Relaxed structures: TaSi3C2Ge2

In TaSi3C2Ge2 at 5 GPa, every Ta atom was replaced by Zr or Pb. Each began in the structure of TaSi3C2Ge2, and the atoms and the lattice relaxed at 5 GPa within its symmetry.

TaSi3C2Ge2 (Cmm2), at 5 GPa, relaxed in PBEsol (VASP):
{"group": "Cmm2", "cell": {"a": 6.614, "b": 7.444, "c": 4.713}, "sites": [["C", "4e", 0, 0.2151, 0.5359], ["Ge", "4d", 0.2017, 0.5, 0.0066], ["Si", "2a", 0, 0, 0.7259], ["Si", "4c", 0.25, 0.25, 0.3375], ["Ta", "2b", 0, 0.5, 0.5139]]}

TaSi3C2Ge2 (Cmm2), at 5 GPa, relaxed in PBE (SIESTA):
{"group": "Cmm2", "cell": {"a": 6.666, "b": 7.512, "c": 4.817}, "sites": [["C", "4e", 0, 0.2162, 0.5355], ["Ge", "4d", 0.203, 0.5, 0.0079], ["Si", "2a", 0, 0, 0.7216], ["Si", "4c", 0.25, 0.25, 0.3367], ["Ta", "2b", 0, 0.5, 0.5182]]}

ZrSi3C2Ge2 (Cmm2), at 5 GPa, relaxed in r2SCAN (VASP):
{"group": "Cmm2", "cell": {"a": 6.494, "b": 7.701, "c": 4.875}, "sites": [["C", "4e", 0, 0.2115, 0.5259], ["Ge", "4d", 0.2147, 0.5, 0.0233], ["Si", "2a", 0, 0, 0.7042], ["Si", "4c", 0.25, 0.25, 0.3258], ["Zr", "2b", 0, 0.5, 0.5456]]}

ZrSi3C2Ge2 (Cmm2), at 5 GPa, relaxed in PBEsol (VASP):
{"group": "Cmm2", "cell": {"a": 6.486, "b": 7.691, "c": 4.833}, "sites": [["C", "4e", 0, 0.2126, 0.5318], ["Ge", "4d", 0.211, 0.5, 0.0195], ["Si", "2a", 0, 0, 0.7067], ["Si", "4c", 0.25, 0.25, 0.3299], ["Zr", "2b", 0, 0.5, 0.5308]]}

ZrSi3C2Ge2 (Cmm2), at 5 GPa, relaxed in PBE (SIESTA):
{"group": "Cmm2", "cell": {"a": 6.527, "b": 7.765, "c": 4.945}, "sites": [["C", "4e", 0, 0.2137, 0.5306], ["Ge", "4d", 0.2122, 0.5, 0.0208], ["Si", "2a", 0, 0, 0.7022], ["Si", "4c", 0.25, 0.25, 0.3281], ["Zr", "2b", 0, 0.5, 0.5388]]}

PbSi3C2Ge2 (Cmm2), at 5 GPa, relaxed in PBEsol (VASP):
{"group": "Cmm2", "cell": {"a": 6.203, "b": 7.812, "c": 5.278}, "sites": [["C", "4e", 0, 0.2004, 0.491], ["Ge", "4d", 0.2342, 0.5, 0.0488], ["Pb", "2b", 0, 0.5, 0.624], ["Si", "2a", 0, 0, 0.6886], ["Si", "4c", 0.25, 0.25, 0.3039]]}

PbSi3C2Ge2 (Cmm2), at 5 GPa, relaxed in PBE (SIESTA):
{"group": "Cmm2", "cell": {"a": 6.272, "b": 7.955, "c": 5.378}, "sites": [["C", "4e", 0, 0.1996, 0.4904], ["Ge", "4d", 0.2338, 0.5, 0.0502], ["Pb", "2b", 0, 0.5, 0.6219], ["Si", "2a", 0, 0, 0.6861], ["Si", "4c", 0.25, 0.25, 0.3054]]}
